Relaxed structures: Hg2SeTe

Films of Hg2SeTe with (11-20) faces were cut to different thicknesses. Each has the bulk's composition, and bare surfaces. Indices refer to the conventional cell of the ordered crystal (R3m). On the cubic axes of the simpler crystal in which Se and Te aren't told apart, (11-20) is of the type {110}. The in-plane lattice was held at the bulk's, and all atoms relaxed.

The (11-20) surface of Hg2SeTe (R3m), 4.6 Å film, relaxed in r2SCAN (VASP):
8
Lattice="7.8196 -0.0067 0 -2.6068 7.3828 0 0 0 15.2851" pbc="T T F"
Te 1.132 4.726 6.155
Se 6.316 1.067 6.417
Hg -1.155 3.565 7.263
Hg 1.526 7.242 7.299
Hg 2.829 3.55 7.986
Hg -2.458 7.257 8.022
Se 5.013 4.758 8.868
Te 2.435 1.034 9.13

The (11-20) surface of Hg2SeTe (R3m), 4.6 Å film, relaxed in PBE (VASP):
8
Lattice="7.9134 -0.008 0 -2.6393 7.4747 0 0 0 15.2851" pbc="T T F"
Te 1.144 4.787 6.151
Se 6.399 1.072 6.407
Hg -1.173 3.603 7.245
Hg 1.539 7.342 7.283
Hg 2.859 3.604 8.002
Hg -2.492 7.341 8.041
Se 5.08 4.809 8.879
Te 2.464 1.05 9.134

The (11-20) surface of Hg2SeTe (R3m), 6.9 Å film, relaxed in r2SCAN (VASP):
12
Lattice="7.8196 -0.0067 0 -2.6068 7.3828 0 0 0 17.5702" pbc="T T F"
Te 1.305 4.566 6.252
Se 6.496 0.973 6.452
Hg 1.595 7.217 6.972
Hg -1.147 3.538 7.081
Hg 7.52 0.154 8.785
Te 2.445 1.02 8.785
Hg 2.388 3.903 8.785
Se 5.032 4.744 8.785
Hg -1.147 3.538 10.489
Hg 1.595 7.217 10.599
Se 6.496 0.973 11.119
Te 1.305 4.566 11.318

The (11-20) surface of Hg2SeTe (R3m), 6.9 Å film, relaxed in PBE (VASP):
12
Lattice="7.9134 -0.008 0 -2.6393 7.4747 0 0 0 17.5702" pbc="T T F"
Te 1.314 4.627 6.237
Se 6.569 0.985 6.431
Hg 1.606 7.313 6.932
Hg -1.17 3.583 7.043
Hg 7.626 0.149 8.785
Te 2.479 1.03 8.785
Hg 2.439 3.934 8.785
Se 5.099 4.8 8.785
Hg -1.17 3.583 10.527
Hg 1.606 7.313 10.638
Se 6.569 0.985 11.139
Te 1.314 4.627 11.333

The (11-20) surface of Hg2SeTe (R3m), 9.1 Å film, relaxed in r2SCAN (VASP):
16
Lattice="7.8196 -0.0067 0 -2.6068 7.3828 0 0 0 19.8553" pbc="T T F"
Te 1.159 4.683 6.126
Se 6.381 1.04 6.454
Hg 1.552 7.216 7.221
Hg -1.122 3.554 7.29
Hg 2.724 3.683 8.175
Hg 5.221 7.289 8.297
Se 5.06 4.707 8.965
Te 2.482 1.02 9.064
Te 1.179 4.711 10.791
Se 6.364 1.015 10.89
Hg 6.524 3.598 11.558
Hg 1.42 7.375 11.68
Hg 2.856 3.525 12.635
Hg -2.425 7.245 12.566
Se 5.078 4.732 13.402
Te 2.462 0.992 13.729

The (11-20) surface of Hg2SeTe (R3m), 9.1 Å film, relaxed in PBE (VASP):
16
Lattice="7.9134 -0.008 0 -2.6393 7.4747 0 0 0 19.8553" pbc="T T F"
Te 1.184 4.733 6.091
Se 6.468 1.047 6.397
Hg 1.565 7.318 7.136
Hg -1.152 3.601 7.207
Hg 2.739 3.739 8.197
Hg 5.28 7.38 8.277
Se 5.13 4.761 8.925
Te 2.521 1.021 9.024
Te 1.201 4.758 10.832
Se 6.45 1.024 10.93
Hg 6.599 3.642 11.578
Hg 4.058 0.002 11.658
Hg -2.472 7.338 12.648
Hg 2.885 3.58 12.72
Se 5.148 4.784 13.458
Te 2.503 0.996 13.764
